Relaxed structures: Cd6S5Se

In Cd6S5Se, one Cd atom in 12 (site 1 of 3) was replaced by Zn, In or Hg. All runs used one cell of 24 atoms, in which the atoms and the lattice relaxed.

Cd6S5Se (P-4m2), relaxed in r2SCAN (VASP):
{"group": "P-4m2", "cell": {"a": 4.192, "c": 17.756}, "sites": [["Cd", "2g", 0, 0.5, 0.0819], ["Cd", "2g", 0, 0.5, 0.4097], ["Cd", "2g", 0, 0.5, 0.7544], ["S", "1b", 0.5, 0.5, 0], ["S", "2e", 0, 0, 0.1637], ["S", "2f", 0.5, 0.5, 0.3276], ["Se", "1d", 0, 0, 0.5]]}

Zn substituting for Cd (site 1 of 3) in Cd6S5Se (P-4m2), 1 in 12, relaxed in r2SCAN (VASP):
24
Lattice="-4.1608 4.1608 0 -4.1608 -4.1608 0 4.1608 0 17.6376" pbc="T T T"
Cd -6.241 0 1.415
Cd -2.08 0 1.367
S -4.148 0 2.862
S -0.012 0 2.862
Cd -4.161 -2.08 4.332
Cd -4.161 2.08 4.332
S -2.08 -2.094 5.805
S -2.08 2.094 5.805
Cd -6.241 0 7.306
Cd -2.08 0 7.254
Se -4.14 0 8.898
Se -0.021 0 8.898
Cd 0 -2.08 10.517
Cd 0 2.08 10.517
S -2.08 -2.202 11.99
S -2.08 2.202 11.99
Cd -2.08 0 13.304
Zn 2.08 0 13.308
S -4.28 0 14.619
S 0.119 0 14.619
Cd 0 -2.08 16.087
Cd 0 2.08 16.087
S -2.08 -2.061 17.558
S -2.08 2.061 17.558

Zn substituting for Cd (site 1 of 3) in Cd6S5Se (P-4m2), 1 in 12, relaxed in PBEsol (VASP):
24
Lattice="-4.126 4.1262 0 -4.126 -4.1262 0 4.126 0 17.4976" pbc="T T T"
Cd -6.189 0 1.406
Cd -2.063 0 1.358
S -4.114 0 2.839
S -0.012 0 2.839
Cd -4.126 -2.063 4.297
Cd -4.126 2.063 4.297
S -2.063 -2.077 5.757
S -2.063 2.077 5.757
Cd -6.189 0 7.244
Cd -2.063 0 7.19
Se -4.105 0 8.824
Se -0.021 0 8.824
Cd 0 -2.063 10.432
Cd 0 2.063 10.432
S -2.063 -2.18 11.892
S -2.063 2.18 11.892
Cd -2.063 0 13.199
Zn 2.063 0 13.202
S -4.241 0 14.508
S 0.115 0 14.508
Cd 0 -2.063 15.964
Cd 0 2.063 15.964
S -2.063 -2.045 17.422
S -2.063 2.045 17.422

In substituting for Cd (site 1 of 3) in Cd6S5Se (P-4m2), 1 in 12, relaxed in r2SCAN (VASP):
24
Lattice="-4.2166 4.2128 0 -4.2166 -4.2128 0 4.2166 0 17.8185" pbc="T T T"
S -2.108 -2.103 0.027
S -2.108 2.103 0.027
Cd -6.325 0 1.486
Cd -2.108 0 1.495
S -4.219 0 2.928
S 0.003 0 2.928
Cd -4.217 -2.106 4.377
Cd -4.217 2.106 4.377
S -2.108 -2.104 5.825
S -2.108 2.104 5.825
Cd -6.325 0 7.266
Cd -2.108 0 7.272
Se -4.218 0 8.88
Se 0.001 0 8.88
Cd 0 -2.106 10.462
Cd 0 2.106 10.462
S -2.108 -2.107 11.964
S -2.108 2.107 11.964
Cd -2.108 0 13.44
In 2.108 0 13.449
S -4.209 0 14.916
S -0.007 0 14.916
Cd 0 -2.106 16.419
Cd 0 2.106 16.419

In substituting for Cd (site 1 of 3) in Cd6S5Se (P-4m2), 1 in 12, relaxed in PBEsol (VASP):
24
Lattice="-4.1784 4.1779 0 -4.1784 -4.1779 0 4.1784 0 17.6796" pbc="T T T"
S -2.089 -2.087 0.028
S -2.089 2.087 0.028
Cd -6.268 0 1.474
Cd -2.089 0 1.481
S -4.181 0 2.905
S 0.002 0 2.905
Cd -4.178 -2.089 4.341
Cd -4.178 2.089 4.341
S -2.089 -2.087 5.779
S -2.089 2.087 5.779
Cd -6.268 0 7.207
Cd -2.089 0 7.212
Se -4.179 0 8.81
Se 0.001 0 8.81
Cd 0 -2.089 10.382
Cd 0 2.089 10.382
S -2.089 -2.082 11.869
S -2.089 2.082 11.869
Cd -2.089 0 13.337
In 2.089 0 13.341
S -4.169 0 14.806
S -0.009 0 14.806
Cd 0 -2.089 16.291
Cd 0 2.089 16.291

Hg substituting for Cd (site 1 of 3) in Cd6S5Se (P-4m2), 1 in 12, relaxed in r2SCAN (VASP):
24
Lattice="-4.1954 4.1953 0 -4.1954 -4.1953 0 4.1954 0 17.7703" pbc="T T T"
S -2.098 -2.097 0.008
S -2.098 2.097 0.008
Cd -6.293 0 1.458
Cd -2.098 0 1.461
S -4.196 0 2.912
S 0.001 0 2.912
Cd -4.195 -2.098 4.364
Cd -4.195 2.098 4.364
S -2.098 -2.097 5.819
S -2.098 2.097 5.819
Cd -6.293 0 7.275
Cd -2.098 0 7.278
Se -4.197 0 8.878
Se 0.001 0 8.878
Cd 0 -2.098 10.479
Cd 0 2.098 10.479
S -2.098 -2.082 11.933
S -2.098 2.082 11.933
Cd -2.098 0 13.405
Hg 2.098 0 13.406
S -4.18 0 14.876
S -0.016 0 14.876
Cd 0 -2.098 16.326
Cd 0 2.098 16.326

Hg substituting for Cd (site 1 of 3) in Cd6S5Se (P-4m2), 1 in 12, relaxed in PBEsol (VASP):
24
Lattice="-4.1602 4.1603 0 -4.1602 -4.1603 0 4.1602 0 17.6212" pbc="T T T"
S -2.08 -2.079 0.007
S -2.08 2.079 0.007
Cd -6.24 0 1.446
Cd -2.08 0 1.448
S -4.161 0 2.887
S 0.001 0 2.887
Cd -4.16 -2.08 4.326
Cd -4.16 2.08 4.326
S -2.08 -2.079 5.769
S -2.08 2.079 5.769
Cd -6.24 0 7.211
Cd -2.08 0 7.214
Se -4.161 0 8.803
Se 0.001 0 8.803
Cd 0 -2.08 10.394
Cd 0 2.08 10.394
S -2.08 -2.066 11.835
S -2.08 2.066 11.835
Cd -2.08 0 13.294
Hg 2.08 0 13.295
S -4.146 0 14.752
S -0.014 0 14.752
Cd 0 -2.08 16.189
Cd 0 2.08 16.189
